Relaxed structures: Mg2LaZn2

Films of Mg2LaZn2 with (100) faces were cut to different thicknesses. Each has the bulk's composition, and bare surfaces. Indices refer to the conventional cell of the ordered crystal (I4/mmm). The in-plane lattice was held at the bulk's, and all atoms relaxed.

Mg2LaZn2 (I4/mmm), relaxed in PBEsol:
{"group": "I4/mmm", "cell": {"a": 4.314, "c": 11.991}, "sites": [["La", "2a", 0, 0, 0], ["Mg", "4d", 0, 0.5, 0.25], ["Zn", "4e", 0, 0, 0.3967]]}

Mg2LaZn2 (I4/mmm), relaxed in r2SCAN+SOC:
{"group": "I4/mmm", "cell": {"a": 4.372, "c": 12.012}, "sites": [["La", "2a", 0, 0, 0], ["Mg", "4d", 0, 0.5, 0.25], ["Zn", "4e", 0, 0, 0.3962]]}

The (100) surface of Mg2LaZn2 (I4/mmm), 4.3 Å film, relaxed in r2SCAN:
10
Lattice="12.0226 0 0 0 4.3711 0 0 0 15.1571" pbc="T T F"
Mg 2.92 0 6.469
Mg 9.103 0 6.469
Zn 1.249 2.186 6.64
Zn 10.773 2.186 6.64
La 6.011 2.186 6.733
La 0 0 8.424
Zn 4.762 0 8.517
Zn 7.261 0 8.517
Mg 3.092 2.186 8.689
Mg 8.931 2.186 8.689

The (100) surface of Mg2LaZn2 (I4/mmm), 4.3 Å film, relaxed in PBEsol:
10
Lattice="11.9906 0 0 0 4.3141 0 0 0 15.1571" pbc="T T F"
Mg 2.949 0 6.444
Mg 9.042 0 6.444
Zn 1.248 2.157 6.6
Zn 10.743 2.157 6.6
La 5.995 2.157 6.795
La 0 0 8.362
Zn 4.748 0 8.557
Zn 7.243 0 8.557
Mg 3.047 2.157 8.713
Mg 8.944 2.157 8.713

The (100) surface of Mg2LaZn2 (I4/mmm), 4.3 Å film, relaxed in r2SCAN+SOC:
10
Lattice="12.0129 0 0 0 4.3716 0 0 0 15.1571" pbc="T T F"
Mg 2.921 0 6.465
Mg 9.092 0 6.465
Zn 1.249 2.186 6.641
Zn 10.764 2.186 6.641
La 6.006 2.186 6.732
La 0 0 8.425
Zn 4.757 0 8.516
Zn 7.255 0 8.516
Mg 3.086 2.186 8.692
Mg 8.927 2.186 8.692

The (100) surface of Mg2LaZn2 (I4/mmm), 6.5 Å film, relaxed in r2SCAN:
15
Lattice="12.0226 0 0 0 4.3711 0 0 0 17.3142" pbc="T T F"
Mg 2.968 0 6.512
Mg 9.055 0 6.512
Zn 1.243 2.186 6.655
La 6.011 2.186 6.707
Zn 10.78 2.186 6.655
La 0 0 8.657
Zn 4.768 0 8.657
Zn 7.255 0 8.657
Mg 3.12 2.186 8.657
Mg 8.902 2.186 8.657
La 6.011 2.186 10.607
Zn 1.243 2.186 10.659
Zn 10.78 2.186 10.659
Mg 2.968 0 10.802
Mg 9.055 0 10.802

The (100) surface of Mg2LaZn2 (I4/mmm), 6.5 Å film, relaxed in PBEsol:
15
Lattice="11.9906 0 0 0 4.3141 0 0 0 17.3142" pbc="T T F"
Mg 2.978 0 6.488
Mg 9.013 0 6.488
Zn 1.231 2.157 6.677
La 5.995 2.157 6.745
Zn 10.759 2.157 6.677
La 0 0 8.657
Zn 4.76 0 8.657
Zn 7.231 0 8.657
Mg 3.11 2.157 8.657
Mg 8.881 2.157 8.657
Zn 1.231 2.157 10.638
La 5.995 2.157 10.569
Zn 10.759 2.157 10.638
Mg 2.978 0 10.826
Mg 9.013 0 10.826

The (100) surface of Mg2LaZn2 (I4/mmm), 6.5 Å film, relaxed in r2SCAN+SOC:
15
Lattice="12.0129 0 0 0 4.3716 0 0 0 17.3142" pbc="T T F"
Mg 2.967 0 6.51
Mg 9.046 0 6.51
Zn 1.242 2.186 6.655
La 6.006 2.186 6.707
Zn 10.771 2.186 6.655
La 0 0 8.657
Zn 4.764 0 8.657
Zn 7.249 0 8.657
Mg 3.117 2.186 8.657
Mg 8.896 2.186 8.657
La 6.006 2.186 10.607
Zn 1.242 2.186 10.659
Zn 10.771 2.186 10.659
Mg 2.967 0 10.804
Mg 9.046 0 10.804

The (100) surface of Mg2LaZn2 (I4/mmm), 8.6 Å film, relaxed in r2SCAN:
20
Lattice="12.0226 0 0 0 4.3711 0 0 0 19.4714" pbc="T T F"
Mg 2.98 0 6.521
Mg 9.043 0 6.521
Zn 1.245 2.186 6.649
Zn 10.778 2.186 6.649
La 6.011 2.186 6.72
La 0 0 8.634
Zn 4.766 0 8.608
Zn 7.256 0 8.608
Mg 3.068 2.186 8.707
Mg 8.954 2.186 8.707
Mg 2.943 0 10.765
Mg 9.08 0 10.765
La 6.011 2.186 10.838
Zn 1.245 2.186 10.863
Zn 10.778 2.186 10.863
La 0 0 12.751
Zn 4.767 0 12.822
Zn 7.256 0 12.822
Mg 3.031 2.186 12.951
Mg 8.991 2.186 12.951

The (100) surface of Mg2LaZn2 (I4/mmm), 8.6 Å film, relaxed in PBEsol:
20
Lattice="11.9906 0 0 0 4.3141 0 0 0 19.4714" pbc="T T F"
Mg 2.997 0 6.518
Mg 8.993 0 6.518
Zn 1.236 2.157 6.665
Zn 10.754 2.157 6.665
La 5.995 2.157 6.792
La 0 0 8.637
Zn 4.757 0 8.647
Zn 7.233 0 8.647
Mg 3.055 2.157 8.707
Mg 8.936 2.157 8.707
Mg 2.94 0 10.764
Mg 9.05 0 10.764
Zn 1.238 2.157 10.824
La 5.995 2.157 10.834
Zn 10.753 2.157 10.824
La 0 0 12.679
Zn 4.759 0 12.806
Zn 7.232 0 12.806
Mg 2.998 2.157 12.953
Mg 8.992 2.157 12.953

The (100) surface of Mg2LaZn2 (I4/mmm), 8.6 Å film, relaxed in r2SCAN+SOC:
20
Lattice="12.0129 0 0 0 4.3716 0 0 0 19.4714" pbc="T T F"
Mg 2.979 0 6.52
Mg 9.033 0 6.52
Zn 1.244 2.186 6.65
La 6.006 2.186 6.72
Zn 10.768 2.186 6.65
La 0 0 8.636
Zn 4.762 0 8.609
Zn 7.251 0 8.609
Mg 3.066 2.186 8.707
Mg 8.946 2.186 8.707
Mg 2.94 0 10.765
Mg 9.073 0 10.765
La 6.006 2.186 10.835
Zn 1.244 2.186 10.862
Zn 10.769 2.186 10.862
La 0 0 12.751
Zn 4.762 0 12.821
Zn 7.251 0 12.821
Mg 3.027 2.186 12.951
Mg 8.986 2.186 12.951
